Relaxed structures: ZnPbAsSb

In ZnPbAsSb, a fraction x of the As atoms was replaced by Bi. Every composition used one cell of 8 atoms with 2 of these sites, and the atoms and the lattice relaxed.

ZnPbAsSb (Cc), relaxed in SG4 (VASP):
{"group": "Cc", "cell": {"a": 8.668, "b": 8.673, "c": 7.547, "beta": 124.92}, "sites": [["As", "4a", 0.3437, 0.1427, 0.2519], ["Pb", "4a", 0.4748, 0.118, 0.9992], ["Sb", "4a", 0.3814, 0.398, 0.7482], ["Zn", "4a", 0.0012, 0.1422, 0.0008]]}

ZnPbAsSb (Cc), relaxed in r2SCAN+rVV10 (our DFT code):
{"group": "Cc", "cell": {"a": 8.688, "b": 8.69, "c": 7.558, "beta": 125.02}, "sites": [["As", "4a", 0.157, 0.3929, 0.7515], ["Pb", "4a", 0.2746, 0.1332, 0.9995], ["Sb", "4a", 0.1174, 0.1459, 0.2486], ["Zn", "4a", 0.2499, 0.3909, 0.5005]]}

ZnPbAsSb (Cc), relaxed in vdW-DF-C09 (SIESTA):
{"group": "Cc", "cell": {"a": 8.722, "b": 8.728, "c": 7.608, "beta": 124.93}, "sites": [["As", "4a", 0.1587, 0.3949, 0.7516], ["Pb", "4a", 0.2745, 0.1333, 0.9994], ["Sb", "4a", 0.1161, 0.1469, 0.2486], ["Zn", "4a", 0.2497, 0.3903, 0.5005]]}

Zn2Pb2BiAsSb2 (P1), relaxed in PBEsol (our DFT code):
8
Lattice="4.4218 -4.4138 0.0118 4.4566 4.4485 -0.006 -4.419 -0.0301 6.379" pbc="T T T"
Pb 4.613 1.141 0.003
Bi 4.847 -1.367 1.581
Sb -0.09 -0.887 1.614
Pb 2.365 -0.985 3.179
Zn 2.461 3.254 3.377
Sb -2.27 1.003 4.795
As 2.428 1.261 4.776
Zn -0.086 -3.417 6.21

Zn2Pb2BiAsSb2 (P1), relaxed in SG4 (VASP):
8
Lattice="4.4069 -4.3948 0.0202 4.457 4.4448 -0.005 -4.405 -0.043 6.3664" pbc="T T T"
Pb 4.588 1.133 0.02
Bi 4.882 -1.385 1.577
Sb -0.078 -0.879 1.617
Pb 2.391 -0.977 3.161
Zn 2.489 3.264 3.394
Sb 2.132 -3.378 4.815
As 2.398 1.259 4.765
Zn -0.123 -3.424 6.19

Zn2Pb2BiAsSb2 (P1), relaxed in r2SCAN+rVV10 (our DFT code):
8
Lattice="4.4288 -4.4216 0.0012 4.4617 4.4544 -0.0046 -4.4316 -0.0204 6.3735" pbc="T T T"
Bi 4.827 -1.356 1.577
Sb -0.081 -0.906 1.607
Pb 2.362 -0.975 3.18
Zn 2.455 3.265 3.359
Sb -2.274 1.009 4.788
As 2.43 1.271 4.77
Zn -0.083 -3.411 6.206
Pb 0.192 1.119 6.366

Zn2Pb2BiAsSb2 (P1), relaxed in HSE06 (our DFT code):
8
Lattice="4.4548 -4.4494 0.0037 4.498 4.4925 -0.0022 -4.4591 -0.0257 6.4139" pbc="T T T"
Bi 4.83 -1.328 1.59
Sb -0.059 -0.933 1.616
Pb 2.371 -0.989 3.208
Zn 2.472 3.289 3.379
Sb -2.256 1.03 4.822
As 2.433 1.254 4.801
Zn -0.076 -3.43 6.252
Pb 0.2 1.134 6.407

Zn2Pb2BiAsSb2 (P1), relaxed in vdW-DF-C09 (SIESTA):
8
Lattice="4.4435 -4.4359 0.0027 4.4643 4.4566 -0.0094 -4.4425 -0.0189 6.4231" pbc="T T T"
Bi 4.862 -1.387 1.588
Sb -0.091 -0.9 1.62
Pb 2.376 -0.982 3.195
Zn 2.457 3.274 3.388
Sb -2.296 1.013 4.824
As 2.433 1.28 4.803
Zn -0.086 -3.425 6.255
Pb 0.182 1.106 6.416

ZnPbBiSb (Cc), relaxed in PBEsol (our DFT code):
{"group": "Cc", "cell": {"a": 9.102, "b": 9.114, "c": 7.914, "beta": 124.59}, "sites": [["Bi", "4a", 0.1554, 0.4052, 0.7494], ["Pb", "4a", 0.2589, 0.1301, 0.9985], ["Sb", "4a", 0.1165, 0.1363, 0.2497], ["Zn", "4a", 0.2682, 0.356, 0.5025]]}

ZnPbBiSb (Cc), relaxed in SG4 (VASP):
{"group": "Cc", "cell": {"a": 9.082, "b": 9.097, "c": 7.868, "beta": 124.51}, "sites": [["Bi", "4a", 0.1545, 0.4145, 0.7483], ["Pb", "4a", 0.2601, 0.138, 0.9974], ["Sb", "4a", 0.116, 0.1291, 0.2485], ["Zn", "4a", 0.2684, 0.346, 0.5059]]}

ZnPbBiSb (Cc), relaxed in HSE06 (our DFT code):
{"group": "Cc", "cell": {"a": 9.172, "b": 9.179, "c": 7.997, "beta": 124.76}, "sites": [["Bi", "4a", 0.1532, 0.3997, 0.75], ["Pb", "4a", 0.2585, 0.1283, 0.9989], ["Sb", "4a", 0.1198, 0.1351, 0.2494], ["Zn", "4a", 0.2675, 0.3585, 0.5018]]}

ZnPbBiSb (Cc), relaxed in vdW-DF-C09 (SIESTA):
{"group": "Cc", "cell": {"a": 9.118, "b": 9.132, "c": 7.926, "beta": 124.45}, "sites": [["Bi", "4a", 0.1552, 0.4088, 0.7487], ["Pb", "4a", 0.2596, 0.1333, 0.998], ["Sb", "4a", 0.1163, 0.1344, 0.25], ["Zn", "4a", 0.2679, 0.3537, 0.5035]]}
